Relaxed structures: NbCoSn

One point defect at a time was put into strained NbCoSn: Co vacancy; O interstitial. The perfect cell has 24 atoms. Its lattice was held, and the atoms relaxed.

NbCoSn (I-4m2), under -1.5% of biaxial strain in the (001) plane, relaxed in PBEsol (VASP):
{"group": "I-4m2", "cell": {"a": 4.103, "c": 5.951}, "sites": [["Co", "2d", 0, 0.5, 0.75], ["Nb", "2b", 0, 0, 0.5], ["Sn", "2a", 0, 0, 0]]}

A neutral Co vacancy in NbCoSn (I-4m2), under -1.5% of biaxial strain in the (001) plane, 24-atom cell, spin-polarized, relaxed in PBEsol (VASP):
{"group": "I-4m2", "cell": {"a": 8.206, "c": 11.903}, "sites": [["Co", "2d", 0, 0.5, 0.75], ["Co", "4e", 0, 0, 0.2499], ["Co", "8g", 0.2497, 0.2497, 0], ["Nb", "8i", 0, 0.2484, 0.6241], ["Nb", "8i", 0, 0.253, 0.1261], ["Sn", "8i", 0, 0.2505, 0.8745], ["Sn", "8i", 0, 0.2568, 0.3713]]}

A neutral O interstitial in NbCoSn (I-4m2), under -1.5% of biaxial strain in the (001) plane, 24-atom cell, relaxed in PBEsol (VASP):
25
Lattice="0 -8.2062 0 8.2062 0 0 -4.1031 -4.1031 5.9514" pbc="T T T"
Nb 2.054 -6.155 0.001
Nb 6.106 -6.173 0.048
Nb 1.984 -2.009 0.005
Co 2.056 -8.185 1.496
Co 6.14 -8.192 1.481
Co 2.066 -4.117 1.482
Co 6.133 -4.108 1.466
O 0.718 -2.77 1.481
Nb 4.122 -8.157 2.914
Sn 6.14 -10.235 2.965
Nb 0 -8.195 2.975
Sn -2.036 -6.134 2.992
Sn 2.029 -6.125 2.968
Nb 4.103 -4.105 2.962
Nb -0.042 -4.035 2.958
Sn 2.126 -10.166 3.106
Co 4.09 -6.154 4.439
Co 4.151 -10.305 4.457
Co -0.001 -10.245 4.475
Co 0.01 -6.165 4.457
Sn 4.01 -8.281 5.808
Sn 4.081 -12.294 5.949
Sn -0.03 -8.183 5.946
Nb 2.04 -6.155 5.938
Sn -0.021 -4.118 5.922
